Relaxed structures: Ti6CN

One point defect at a time was put into Ti6CN: C vacancy; N-on-C antisite. The perfect cell has 48 atoms. Its lattice was held, and the atoms relaxed.

Ti6CN (P-31c), relaxed in r2SCAN:
{"group": "P-31c", "cell": {"a": 5.178, "c": 9.719}, "sites": [["C", "2c", "1/3", "2/3", 0.25], ["N", "2b", 0, 0, 0], ["Ti", "12i", 0.0102, 0.3317, 0.1235]]}

Ti6CN (P-31c), relaxed in PBEsol:
{"group": "P-31c", "cell": {"a": 5.129, "c": 9.658}, "sites": [["C", "2c", "1/3", "2/3", 0.25], ["N", "2b", 0, 0, 0], ["Ti", "12i", 0.0088, 0.3316, 0.1234]]}

Ti6CN (P-31c), relaxed in r2SCAN+rVV10:
{"group": "P-31c", "cell": {"a": 5.165, "c": 9.698}, "sites": [["C", "2c", "1/3", "2/3", 0.25], ["N", "2b", 0, 0, 0], ["Ti", "12i", 0.0092, 0.3314, 0.1235]]}

A neutral C vacancy in Ti6CN (P-31c), 48-atom cell, relaxed in r2SCAN:
{"group": "R32", "cell": {"a": 8.969, "c": 29.156}, "sites": [["C", "6c", 0, 0, 0.3331], ["C", "9e", 0, 0.3335, 0.5], ["N", "18f", 0.0002, 0.6663, 0.7496], ["Ti", "18f", 0.1028, 0.5516, 0.2091], ["Ti", "18f", 0.1034, 0.8855, 0.3757], ["Ti", "18f", 0.1036, 0.5526, 0.5424], ["Ti", "18f", 0.1039, 0.5531, 0.8755], ["Ti", "18f", 0.105, 0.8828, 0.7084], ["Ti", "18f", 0.1068, 0.8842, 0.0413]]}

A neutral C vacancy in Ti6CN (P-31c), 48-atom cell, relaxed in PBEsol:
{"group": "R32", "cell": {"a": 8.884, "c": 28.973}, "sites": [["C", "6c", 0, 0, 0.3331], ["C", "9e", 0, 0.3332, 0.5], ["N", "18f", 0.0003, 0.6674, 0.0829], ["Ti", "18f", 0.1038, 0.5522, 0.2092], ["Ti", "18f", 0.1041, 0.5527, 0.5424], ["Ti", "18f", 0.1043, 0.8857, 0.3758], ["Ti", "18f", 0.1048, 0.554, 0.8755], ["Ti", "18f", 0.1064, 0.8836, 0.7085], ["Ti", "18f", 0.1068, 0.8846, 0.0411]]}

A neutral C vacancy in Ti6CN (P-31c), 48-atom cell, relaxed in r2SCAN+rVV10:
{"group": "R32", "cell": {"a": 8.947, "c": 29.094}, "sites": [["C", "6c", 0, 0, 0.3331], ["C", "9e", 0, 0.3338, 0.5], ["N", "18f", 0.0001, 0.6662, 0.7496], ["Ti", "18f", 0.1031, 0.552, 0.2091], ["Ti", "18f", 0.104, 0.8858, 0.3757], ["Ti", "18f", 0.1043, 0.553, 0.5424], ["Ti", "18f", 0.1046, 0.5535, 0.8755], ["Ti", "18f", 0.1057, 0.883, 0.7084], ["Ti", "18f", 0.1071, 0.8844, 0.0412]]}

A neutral N-on-C antisite in Ti6CN (P-31c), 48-atom cell, relaxed in r2SCAN:
{"group": "R32", "cell": {"a": 8.969, "c": 29.156}, "sites": [["C", "6c", 0, 0, 0.3335], ["C", "9e", 0, 0.334, 0.5], ["N", "3a", 0, 0, 0], ["N", "18f", 0.0002, 0.6664, 0.2502], ["Ti", "18f", 0.1, 0.8841, 0.0418], ["Ti", "18f", 0.103, 0.5522, 0.2089], ["Ti", "18f", 0.1037, 0.8843, 0.3755], ["Ti", "18f", 0.1038, 0.553, 0.8755], ["Ti", "18f", 0.1039, 0.5523, 0.5426], ["Ti", "18f", 0.1043, 0.8845, 0.7087]]}

A neutral N-on-C antisite in Ti6CN (P-31c), 48-atom cell, relaxed in PBEsol:
{"group": "R32", "cell": {"a": 8.884, "c": 28.973}, "sites": [["C", "6c", 0, 0, 0.3334], ["C", "9e", 0, 0.3339, 0.5], ["N", "3a", 0, 0, 0], ["N", "18f", 0.0001, 0.6664, 0.2502], ["Ti", "18f", 0.1008, 0.8844, 0.0417], ["Ti", "18f", 0.104, 0.5527, 0.209], ["Ti", "18f", 0.1047, 0.8847, 0.3756], ["Ti", "18f", 0.1047, 0.5537, 0.8754], ["Ti", "18f", 0.1048, 0.5528, 0.5426], ["Ti", "18f", 0.1053, 0.885, 0.7088]]}

A neutral N-on-C antisite in Ti6CN (P-31c), 48-atom cell, relaxed in r2SCAN+rVV10:
{"group": "R32", "cell": {"a": 8.947, "c": 29.094}, "sites": [["C", "6c", 0, 0, 0.3335], ["C", "9e", 0, 0.334, 0.5], ["N", "3a", 0, 0, 0], ["N", "18f", 0.0002, 0.6671, 0.5835], ["Ti", "18f", 0.1005, 0.8842, 0.0417], ["Ti", "18f", 0.1037, 0.5526, 0.2089], ["Ti", "18f", 0.1043, 0.8844, 0.3755], ["Ti", "18f", 0.1044, 0.5527, 0.5426], ["Ti", "18f", 0.1045, 0.5535, 0.8754], ["Ti", "18f", 0.1051, 0.8848, 0.7087]]}
